Relaxed structures: WSn2

Films of WSn2 with (0001) faces were cut to different thicknesses. Each has the bulk's composition, and bare surfaces. The in-plane lattice was held at the bulk's, and all atoms relaxed.

WSn2 (P6222), relaxed in PBEsol (SIESTA):
{"group": "P6_222", "cell": {"a": 5.201, "c": 7.473}, "sites": [["Sn", "6j", 0.169, 0.338, 0.5], ["W", "3d", 0, 0.5, "1/6"]]}

The (0001) surface of WSn2 (P6222), 5.0 Å film, relaxed in r2SCAN (VASP):
6
Lattice="5.2008 0 0 -2.6004 4.5041 0 0 0 15.5083" pbc="T T F"
Sn 3.901 0.66 6.174
Sn -1.3 3.844 6.174
W 1.3 2.252 7.086
W -1.3 2.252 8.423
Sn 1.3 0.66 9.335
Sn 1.3 3.844 9.335

The (0001) surface of WSn2 (P6222), 5.0 Å film, relaxed in PBE (VASP):
6
Lattice="5.2466 0 0 -2.6233 4.5437 0 0 0 15.5083" pbc="T T F"
Sn 3.935 0.664 6.163
Sn -1.312 3.88 6.163
W 1.312 2.272 7.087
W -1.312 2.272 8.421
Sn 1.312 0.664 9.345
Sn 1.312 3.88 9.345

The (0001) surface of WSn2 (P6222), 5.0 Å film, relaxed in PBEsol (SIESTA):
6
Lattice="5.2008 0 0 -2.6004 4.5041 0 0 0 15.5083" pbc="T T F"
Sn 3.901 0.651 6.176
Sn -1.3 3.853 6.176
W 1.3 2.252 7.091
W -1.3 2.252 8.417
Sn 1.3 0.651 9.332
Sn 1.3 3.853 9.332

The (0001) surface of WSn2 (P6222), 7.5 Å film, relaxed in r2SCAN (VASP):
9
Lattice="5.2008 0 0 -2.6004 4.5041 0 0 0 18.0167" pbc="T T F"
Sn 3.886 0.818 6.368
Sn -1.286 3.686 6.368
W 1.3 2.252 6.798
Sn 1.258 0.726 9.008
W -1.3 2.252 9.008
Sn 1.343 3.778 9.008
W 2.6 0 11.219
Sn -0.051 1.548 11.649
Sn 2.652 2.956 11.649

The (0001) surface of WSn2 (P6222), 7.5 Å film, relaxed in PBEsol (SIESTA):
9
Lattice="5.2008 0 0 -2.6004 4.5041 0 0 0 18.0167" pbc="T T F"
Sn 3.887 0.812 6.35
Sn -1.286 3.692 6.35
W 1.3 2.252 6.797
Sn 1.261 0.728 9.008
W -1.3 2.252 9.008
Sn 1.34 3.776 9.008
W 2.6 0 11.22
Sn -0.046 1.544 11.667
Sn 2.646 2.96 11.667

The (0001) surface of WSn2 (P6222), 10.0 Å film, relaxed in r2SCAN (VASP):
12
Lattice="5.2008 0 0 -2.6004 4.5041 0 0 0 20.525" pbc="T T F"
Sn 3.896 0.826 6.368
Sn -1.295 3.678 6.368
W 1.3 2.252 6.848
Sn 1.307 0.689 9.027
W -1.3 2.252 9.04
Sn 1.293 3.815 9.027
W 2.6 0 11.485
Sn -0.057 1.476 11.498
Sn 2.657 3.028 11.498
W 1.3 2.252 13.677
Sn 3.833 0.717 14.157
Sn -1.232 3.787 14.157

The (0001) surface of WSn2 (P6222), 10.0 Å film, relaxed in PBEsol (SIESTA):
12
Lattice="5.2008 0 0 -2.6004 4.5041 0 0 0 20.525" pbc="T T F"
Sn 3.893 0.821 6.367
Sn -1.293 3.683 6.367
W 1.3 2.252 6.854
Sn 1.309 0.69 9.03
W -1.3 2.252 9.043
Sn 1.292 3.814 9.03
W 2.6 0 11.482
Sn -0.057 1.478 11.495
Sn 2.657 3.026 11.495
W 1.3 2.252 13.671
Sn 3.836 0.722 14.158
Sn -1.235 3.782 14.158

The (0001) surface of WSn2 (P6222), 12.5 Å film, relaxed in r2SCAN (VASP):
15
Lattice="5.2008 0 0 -2.6004 4.5041 0 0 0 23.0334" pbc="T T F"
Sn 3.895 0.829 6.377
Sn -1.294 3.675 6.377
W 1.3 2.252 6.876
Sn 1.305 0.665 9.029
Sn 1.295 3.839 9.029
W -1.3 2.252 9.062
W 2.6 0 11.517
Sn 0 1.526 11.517
Sn 2.6 2.978 11.517
Sn 3.895 0.665 14.005
W 1.3 2.252 13.971
Sn -1.295 3.839 14.005
W -1.3 2.252 16.158
Sn 1.306 0.829 16.657
Sn 1.294 3.675 16.657

The (0001) surface of WSn2 (P6222), 12.5 Å film, relaxed in PBEsol (SIESTA):
15
Lattice="5.2008 0 0 -2.6004 4.5041 0 0 0 23.0334" pbc="T T F"
Sn 3.894 0.825 6.375
Sn -1.294 3.679 6.375
W 1.3 2.252 6.883
Sn 1.306 0.666 9.031
Sn 1.295 3.838 9.031
W -1.3 2.252 9.072
W 2.6 0 11.517
Sn 0 1.526 11.517
Sn 2.6 2.978 11.517
Sn 3.895 0.666 14.003
W 1.3 2.252 13.962
Sn -1.295 3.838 14.003
W -1.3 2.252 16.151
Sn 1.307 0.825 16.658
Sn 1.294 3.679 16.658
